Relaxed structures: TiCu2

The outermost plane of Cu on both faces of a (001) film of TiCu2 was replaced by Si, Co or Ru. The film has 12 atoms in its cell. They relaxed, at the in-plane lattice that an earlier step gave it.

A (001) film of TiCu2, about 9 Å thick (on the ordered crystal's own axes), relaxed in PBEsol (VASP):
12
Lattice="4.5113 0 0 -2.2557 3.9345 0 0 0 19.5252" pbc="T T F"
Ti 3.506 0 6.46
Cu 1.283 1.33 6.539
Cu -0.972 2.604 6.539
Ti 0.917 0 8.656
Cu 3.095 1.335 8.684
Cu 0.839 2.6 8.684
Cu 1.416 1.335 10.841
Cu -0.839 2.6 10.841
Ti 3.594 0 10.869
Cu 3.228 1.33 12.986
Cu 0.972 2.604 12.986
Ti 1.006 0 13.065

A (001) film of TiCu2, about 9 Å thick (on the ordered crystal's own axes), relaxed in optB88-vdW (SIESTA):
12
Lattice="4.5113 0 0 -2.2557 3.9345 0 0 0 19.5252" pbc="T T F"
Ti 3.455 0 6.41
Cu 1.22 1.326 6.471
Cu -1.036 2.608 6.471
Ti 0.939 0 8.631
Cu 3.129 1.329 8.669
Cu 0.874 2.606 8.669
Ti 3.572 0 10.894
Cu 1.382 1.329 10.856
Cu -0.874 2.606 10.856
Ti 1.057 0 13.115
Cu 3.291 1.326 13.054
Cu 1.036 2.608 13.054

A (001) film of TiCu2, about 9 Å thick (on the ordered crystal's own axes), with Si for the outermost Cu, relaxed in PBEsol (VASP):
12
Lattice="4.5113 0 0 -2.2557 3.9345 0 0 0 19.606" pbc="T T F"
Ti 3.781 0 6.359
Si 1.619 1.4 6.657
Si -0.637 2.534 6.657
Ti 0.881 0 8.637
Cu 3.116 1.307 8.734
Cu 0.86 2.627 8.734
Cu 1.395 1.307 10.872
Cu -0.86 2.627 10.872
Ti 3.631 0 10.969
Si 2.893 1.4 12.949
Si 0.637 2.534 12.949
Ti 0.731 0 13.247

A (001) film of TiCu2, about 9 Å thick (on the ordered crystal's own axes), with Si for the outermost Cu, relaxed in optB88-vdW (SIESTA):
12
Lattice="4.5113 0 0 -2.2557 3.9345 0 0 0 19.606" pbc="T T F"
Ti 3.812 0 6.282
Si 1.63 1.384 6.573
Si -0.626 2.551 6.573
Ti 0.885 0 8.599
Cu 3.133 1.299 8.737
Cu 0.877 2.636 8.737
Cu 1.378 1.299 10.869
Cu -0.877 2.636 10.869
Ti 3.626 0 11.007
Si 2.882 1.384 13.033
Si 0.626 2.551 13.033
Ti 0.699 0 13.324

A (001) film of TiCu2, about 9 Å thick (on the ordered crystal's own axes), with Co for the outermost Cu, spin-polarized, relaxed in PBEsol (VASP):
12
Lattice="4.5113 0 0 -2.2557 3.9345 0 0 0 19.606" pbc="T T F"
Ti 3.384 0 6.474
Co 1.315 1.318 6.766
Co -0.941 2.617 6.766
Ti 0.924 0 8.563
Cu 3.119 1.295 8.754
Cu 0.863 2.639 8.754
Cu 1.393 1.295 10.852
Cu -0.863 2.639 10.852
Ti 3.587 0 11.043
Co 3.196 1.318 12.84
Co 0.941 2.617 12.84
Ti 1.127 0 13.132

A (001) film of TiCu2, about 9 Å thick (on the ordered crystal's own axes), with Co for the outermost Cu, spin-polarized, relaxed in optB88-vdW (SIESTA):
12
Lattice="4.5113 0 0 -2.2557 3.9345 0 0 0 19.606" pbc="T T F"
Ti 3.388 0 6.408
Co 1.263 1.306 6.687
Co -0.993 2.629 6.687
Ti 0.969 0 8.545
Cu 3.178 1.29 8.739
Cu 0.922 2.645 8.739
Cu 1.334 1.29 10.867
Cu -0.922 2.645 10.867
Ti 3.542 0 11.061
Co 3.248 1.306 12.919
Co 0.993 2.629 12.919
Ti 1.123 0 13.198

A (001) film of TiCu2, about 9 Å thick (on the ordered crystal's own axes), with Ru for the outermost Cu, relaxed in PBEsol (VASP):
12
Lattice="4.5113 0 0 -2.2557 3.9345 0 0 0 19.606" pbc="T T F"
Ti 3.589 0 6.28
Ru 1.453 1.324 6.626
Ru -0.803 2.611 6.626
Ti 0.917 0 8.585
Cu 3.121 1.286 8.748
Cu 0.866 2.649 8.748
Cu 1.39 1.286 10.858
Cu -0.866 2.649 10.858
Ti 3.595 0 11.021
Ru 3.059 1.324 12.98
Ru 0.803 2.611 12.98
Ti 0.922 0 13.326

A (001) film of TiCu2, about 9 Å thick (on the ordered crystal's own axes), with Ru for the outermost Cu, relaxed in optB88-vdW (SIESTA):
12
Lattice="4.5113 0 0 -2.2557 3.9345 0 0 0 19.606" pbc="T T F"
Ti 3.624 0 6.172
Ru 1.464 1.319 6.547
Ru -0.792 2.616 6.547
Ti 0.968 0 8.565
Cu 3.187 1.278 8.735
Cu 0.931 2.657 8.735
Cu 1.325 1.278 10.871
Cu -0.931 2.657 10.871
Ti 3.543 0 11.041
Ru 3.047 1.319 13.059
Ru 0.792 2.616 13.059
Ti 0.888 0 13.434
